Relaxed structures from a DFT study of GaAs (F-43m) with Se on 3.7% of the As sites (8.1×10²⁰ cm⁻³); periodic array of neutral dopants, at the undoped r2SCAN lattice

They can include metastable forms, forms that only their symmetry keeps from distorting, and reference structures, such as a clean host or a free molecule. Many lattices were held, and may come from another functional.

A doped cell (Ga27As26Se), relaxed in r2SCAN on the undoped crystal's lattice:
{"group": "F-43m", "cell": {"a": 17.004}, "sites": [["As", "16e", 0.0832, 0.0832, 0.4168], ["As", "16e", 0.0835, 0.0835, 0.0835], ["As", "24g", 0.0835, 0.25, 0.25], ["As", "48h", 0.083, 0.083, 0.7492], ["Ga", "4b", 0, 0, 0.5], ["Ga", "16e", 0.1632, 0.1632, 0.8368], ["Ga", "16e", 0.1667, 0.1667, 0.1667], ["Ga", "24f", 0, 0, 0.1661], ["Ga", "48h", 0.0007, 0.1668, 0.3332], ["Se", "4d", 0.25, 0.25, 0.75]]}
